Relaxed structures: InTaO2S2

In InTaO2S2, every Ta atom was replaced by V, Nb or Sb. Each began in the structure of InTaO2S2, and the atoms and the lattice relaxed within its symmetry.

InVO2S2 (Cmmm), held on the lattice of InTaO2S2, relaxed in PBE (VASP):
{"group": "Cmmm", "cell": {"a": 6.752, "b": 8.894, "c": 3.403}, "sites": [["In", "2a", 0, 0, 0], ["O", "4h", 0.2157, 0, 0.5], ["S", "4i", 0, 0.311, 0], ["V", "2c", 0, 0.5, 0.5]]}
